Fe5Co3Pd2 (P4/mmm)

Fe5Co3Pd2 was modelled from Fe5Co3Pt2 (P4/mmm; itself made from CoFe by substitution) by replacing Pt by Pd.

VASP relaxed the cell in PBEsol, with PBE PAW potentials (Fe, Co, Pd), a 500 eV cutoff, Gaussian smearing of 0.1 eV. That geometry also served for r2SCAN (VASP) and all-electron LDA (FLEUR). A copy was also relaxed with the machine-learned potential PET-OMat-S.

Computing times, on virtual CPUs of a shared server
Method | k-points | One run
PBEsol (VASP) | 11×11×2 | not given
LDA (FLEUR) | 11×11×2 | 13 min on 4 CPUs
r2SCAN (VASP) | 11×11×2 | not given
PET-OMat-S | n/a | under 1 s on 1 CPU
One run is the wall time to compute the 10-atom cell from scratch, at fixed geometry with those k-points, plus any analysis of its bands, orbitals and charges, which differs between methods.

The density of states is a broadened average over interpolated bands, and can be 20% or more from the value at the Fermi level itself. Bulk Fe5Co3Pd2 was computed with parallel spins. At its relaxed geometry under PBEsol, one antiparallel start ends about 225 meV per magnetic atom higher, and no other order was tried.

Tetragonal, P4/mmm (No. 123), with a = 2.729 Å, c = 15.978 Å
Fe 2g (0, 0, 0.2266), 1a (0, 0, 0), 2g (0, 0, 0.4091)
Co 2h (1/2, 1/2, 0.3203), 1d (1/2, 1/2, 1/2)
Pd 2h (1/2, 1/2, 0.1132)

Formation energy (eV/atom): PBEsol gives −0.007, PET-OMat-S gives −0.041
Spin moment per atom (μB): PBEsol gives 1.99, r2SCAN gives 2.10, LDA gives 1.92
Volume per atom (Å³): PBEsol gives 11.90, PET-OMat-S gives 12.44
Bulk modulus (GPa): PET-OMat-S gives 168
Density of states at E_F (states/eV per atom): PBEsol gives 0.82, r2SCAN gives 0.50, LDA gives 0.94

It has no band gap in PBEsol, and the states at the Fermi level are mainly Fe d and Co d. LDA in the program GPAW has no result, as it didn't converge within the allowed steps. Local-orbital PBE in the program CP2K has no result, as it didn't converge within the allowed steps.

At 0 K, PET-OMat-S finds no imaginary vibration in a supercell of 40 atoms.